Relaxed structures: Co3Se4

The outermost plane of Se on both faces of a (001) film of Co3Se4 was replaced by S or Te. The film has 14 atoms in its cell. They relaxed, at the in-plane lattice that an earlier step gave it.

A (001) film of Co3Se4, about 11 Å thick, spin-polarized, relaxed in PBEsol (our DFT code):
14
Lattice="6.029 0.0001 0 -1.0265 3.365 0 0 0 23.0739" pbc="T T F"
Se 2.527 2.61 6.624
Co 4.382 3.176 7.697
Se 1.341 0.409 8.686
Co 2.254 2.527 8.946
Se 4.444 1.356 9.026
Co 0.247 1.915 10.419
Se 2.317 2.546 11.314
Se 0.151 0.046 11.759
Co 2.22 0.677 12.655
Se 4.053 1.236 14.048
Co 0.213 0.065 14.127
Se 1.127 2.183 14.388
Co 3.088 2.781 15.377
Se 4.943 3.347 16.45

A (001) film of Co3Se4, about 11 Å thick, spin-polarized, relaxed in LDA (SIESTA):
14
Lattice="6.029 0.0001 0 -1.0265 3.365 0 0 0 23.0739" pbc="T T F"
Se 2.507 2.604 6.587
Co 4.36 3.169 7.677
Se 1.331 0.406 8.656
Co 2.252 2.526 8.934
Se 4.427 1.351 9.032
Co 0.252 1.916 10.409
Se 2.316 2.546 11.313
Se 0.151 0.046 11.761
Co 2.215 0.676 12.665
Se 4.069 1.241 14.042
Co 0.216 0.066 14.14
Se 1.137 2.186 14.418
Co 3.109 2.788 15.397
Se 4.963 3.353 16.487

A (001) film of Co3Se4, about 11 Å thick, with S for the outermost Se, relaxed in PBEsol (our DFT code):
14
Lattice="6.029 0.0001 0 -1.0265 3.365 0 0 0 22.8256" pbc="T T F"
S 2.568 2.622 6.653
Co 4.345 3.165 7.575
Se 1.324 0.404 8.552
Co 2.228 2.519 8.797
Se 4.442 1.355 8.917
Co 0.246 1.914 10.295
Se 2.313 2.545 11.183
Se 0.155 0.047 11.643
Co 2.221 0.677 12.531
Se 4.054 1.237 13.909
Co 0.239 0.073 14.029
Se 1.143 2.188 14.274
Co 3.125 2.792 15.251
S 4.902 3.334 16.172

A (001) film of Co3Se4, about 11 Å thick, with S for the outermost Se, relaxed in LDA (SIESTA):
14
Lattice="6.029 0.0001 0 -1.0265 3.365 0 0 0 22.8256" pbc="T T F"
S 2.545 2.615 6.635
Co 4.315 3.155 7.556
Se 1.31 0.4 8.513
Co 2.218 2.516 8.775
Se 4.422 1.349 8.926
Co 0.251 1.916 10.282
Se 2.31 2.544 11.182
Se 0.158 0.048 11.643
Co 2.216 0.676 12.543
Se 4.074 1.243 13.9
Co 0.249 0.076 14.05
Se 1.157 2.192 14.313
Co 3.155 2.802 15.27
S 4.925 3.341 16.191

A (001) film of Co3Se4, about 11 Å thick, with Te for the outermost Se, relaxed in PBEsol (our DFT code):
14
Lattice="6.029 0.0001 0 -1.0265 3.365 0 0 0 22.8256" pbc="T T F"
Te 2.454 2.588 6.276
Co 4.409 3.184 7.567
Se 1.343 0.41 8.587
Co 2.274 2.533 8.836
Se 4.44 1.354 8.882
Co 0.248 1.915 10.293
Se 2.32 2.547 11.196
Se 0.148 0.045 11.63
Co 2.219 0.677 12.532
Se 4.057 1.238 13.943
Co 0.194 0.059 13.99
Se 1.124 2.182 14.239
Co 3.061 2.773 15.258
Te 0.014 0.004 16.55

A (001) film of Co3Se4, about 11 Å thick, with Te for the outermost Se, relaxed in LDA (SIESTA):
14
Lattice="6.029 0.0001 0 -1.0265 3.365 0 0 0 22.8256" pbc="T T F"
Te 2.439 2.583 6.238
Co 4.39 3.178 7.547
Se 1.336 0.407 8.56
Co 2.273 2.532 8.82
Se 4.427 1.35 8.889
Co 0.254 1.916 10.288
Se 2.321 2.547 11.19
Se 0.146 0.045 11.635
Co 2.214 0.675 12.537
Se 4.069 1.241 13.937
Co 0.195 0.059 14.005
Se 1.131 2.184 14.265
Co 3.08 2.779 15.278
Te 0.028 0.009 16.587
